Relaxed structures: Sc5RuNi2

One point defect at a time was put into Sc5RuNi2: Ni vacancy; B interstitial; N interstitial. The perfect cell has 32 atoms. Its lattice was held, and the atoms relaxed.

Sc5RuNi2 (I4/mcm), relaxed in r2SCAN:
{"group": "I4/mcm", "cell": {"a": 6.515, "c": 13.892}, "sites": [["Ni", "8h", 0.1224, 0.3776, 0.5], ["Ru", "4a", 0, 0, 0.25], ["Sc", "4c", 0, 0, 0], ["Sc", "16l", 0.1763, 0.3237, 0.148]]}

Sc5RuNi2 (I4/mcm), relaxed in PBEsol:
{"group": "I4/mcm", "cell": {"a": 6.484, "c": 13.602}, "sites": [["Ni", "8h", 0.1242, 0.3758, 0.5], ["Ru", "4a", 0, 0, 0.25], ["Sc", "4c", 0, 0, 0], ["Sc", "16l", 0.1749, 0.3251, 0.1477]]}

A neutral Ni vacancy in Sc5RuNi2 (I4/mcm), 32-atom cell, relaxed in r2SCAN:
{"group": "Cmm2", "cell": {"a": 9.213, "b": 13.892, "c": 9.213}, "sites": [["Ni", "2a", 0, 0, 0.122], ["Ni", "2a", 0, 0, 0.3695], ["Ni", "2b", 0, 0.5, 0.745], ["Ni", "4d", 0.1193, 0.5, 0.246], ["Ni", "4d", 0.1265, 0, 0.746], ["Ru", "4c", 0.25, 0.25, 0.4957], ["Ru", "4c", 0.25, 0.25, 0.9962], ["Sc", "4d", 0.2281, 0.5, 0.5101], ["Sc", "4d", 0.2293, 0.5, 0.9821], ["Sc", "4e", 0, 0.1408, 0.5699], ["Sc", "4e", 0, 0.1415, 0.9221], ["Sc", "4e", 0, 0.3445, 0.4224], ["Sc", "4e", 0, 0.3452, 0.07], ["Sc", "8f", 0.1725, 0.3464, 0.746], ["Sc", "8f", 0.1811, 0.1424, 0.246]]}

A neutral B interstitial in Sc5RuNi2 (I4/mcm), 32-atom cell, relaxed in r2SCAN:
{"group": "Amm2", "cell": {"a": 9.213, "b": 13.892, "c": 9.213}, "sites": [["B", "2b", 0.5, 0, 0.0815], ["Ni", "2a", 0, 0, 0.1209], ["Ni", "2a", 0, 0, 0.3659], ["Ni", "2b", 0.5, 0, 0.6226], ["Ni", "2b", 0.5, 0, 0.8675], ["Ni", "4c", 0.1217, 0, 0.7489], ["Ni", "4c", 0.3676, 0, 0.2455], ["Ru", "8f", 0.2467, 0.2467, 0.4965], ["Sc", "4c", 0.2413, 0, 0.5045], ["Sc", "4c", 0.2524, 0, 0.9922], ["Sc", "4d", 0, 0.1472, 0.9221], ["Sc", "4d", 0, 0.1522, 0.5714], ["Sc", "4e", 0.5, 0.1344, 0.4126], ["Sc", "4e", 0.5, 0.1682, 0.0613], ["Sc", "8f", 0.1766, 0.1456, 0.2477], ["Sc", "8f", 0.3227, 0.1501, 0.7459]]}

A neutral B interstitial in Sc5RuNi2 (I4/mcm), 32-atom cell, relaxed in PBEsol:
{"group": "Amm2", "cell": {"a": 9.17, "b": 13.602, "c": 9.17}, "sites": [["B", "2b", 0.5, 0, 0.0822], ["Ni", "2a", 0, 0, 0.1204], ["Ni", "2a", 0, 0, 0.3683], ["Ni", "2b", 0.5, 0, 0.6203], ["Ni", "2b", 0.5, 0, 0.8677], ["Ni", "4c", 0.1236, 0, 0.7488], ["Ni", "4c", 0.3662, 0, 0.2463], ["Ru", "8f", 0.2462, 0.2462, 0.4961], ["Sc", "4c", 0.2428, 0, 0.5033], ["Sc", "4c", 0.253, 0, 0.9933], ["Sc", "4d", 0, 0.1471, 0.9209], ["Sc", "4d", 0, 0.151, 0.5727], ["Sc", "4e", 0.5, 0.1349, 0.4101], ["Sc", "4e", 0.5, 0.1694, 0.0636], ["Sc", "8f", 0.1751, 0.1461, 0.2472], ["Sc", "8f", 0.3242, 0.1492, 0.7465]]}

A neutral N interstitial in Sc5RuNi2 (I4/mcm), 32-atom cell, relaxed in r2SCAN:
33
Lattice="-3.2573 3.2573 -6.9459 3.2573 -3.2573 -6.9459 -6.5147 -6.5147 0" pbc="T T T"
Sc -3.257 -3.257 -13.88
N 0 0 -11.893
Sc -4.512 -5.424 -11.839
Sc -2.003 -1.091 -11.839
Ru -3.257 -3.257 -10.481
Ru 0 0 -9.867
Sc -2.122 -5.354 -8.99
Sc -4.393 -1.161 -8.99
Sc -4.378 -7.686 -8.917
Sc -5.313 -4.369 -8.916
Sc -1.202 -2.145 -8.916
Sc -2.137 1.171 -8.917
Ni -2.441 -7.242 -6.988
Ni -4.073 0.727 -6.988
Ni -0.829 -4.089 -6.914
Ni -7.241 -4.039 -6.935
Sc -3.257 -3.257 -6.867
Ni 0.726 -2.475 -6.935
Ni -5.686 -2.425 -6.914
Sc 0 0 -6.851
Ni -4.048 -5.69 -6.849
Ni -2.466 -0.825 -6.849
Sc -4.344 -7.792 -4.862
Sc -2.118 -5.381 -4.864
Sc -4.397 -1.134 -4.864
Sc -2.17 1.277 -4.862
Sc -5.366 -4.399 -4.836
Sc -1.149 -2.116 -4.836
Ru 0 0 -3.507
Ru -3.257 -3.257 -3.409
Sc -4.392 -5.367 -2.037
Sc -2.122 -1.148 -2.037
Sc 0 0 -0.041

A neutral N interstitial in Sc5RuNi2 (I4/mcm), 32-atom cell, relaxed in PBEsol:
33
Lattice="-3.242 3.242 -6.8012 3.242 -3.242 -6.8012 -6.484 -6.484 0" pbc="T T T"
Sc -3.242 -3.242 -13.594
Sc -4.484 -5.404 -11.596
Sc -2 -1.08 -11.596
N 0 0 -11.631
Ru -3.242 -3.242 -10.282
Ru 0 0 -9.634
Sc -2.121 -5.335 -8.8
Sc -4.363 -1.149 -8.8
Sc -4.339 -7.639 -8.73
Sc -5.288 -4.332 -8.726
Sc -1.196 -2.152 -8.726
Sc -2.145 1.155 -8.73
Ni -2.419 -7.228 -6.846
Ni -0.831 -4.076 -6.768
Ni -7.224 -4.04 -6.798
Ni -5.653 -2.408 -6.768
Ni 0.74 -2.444 -6.798
Ni -4.065 0.744 -6.846
Ni -4.044 -5.659 -6.708
Sc -3.242 -3.242 -6.715
Ni -2.44 -0.825 -6.708
Sc 0 0 -6.687
Sc -4.316 -7.751 -4.757
Sc -2.123 -5.37 -4.77
Sc -4.361 -1.114 -4.77
Sc -2.168 1.267 -4.757
Sc -5.357 -4.36 -4.736
Sc -1.127 -2.124 -4.736
Ru 0 0 -3.445
Ru -3.242 -3.242 -3.337
Sc -4.355 -5.35 -1.996
Sc -2.129 -1.134 -1.996
Sc 0 0 -0.054
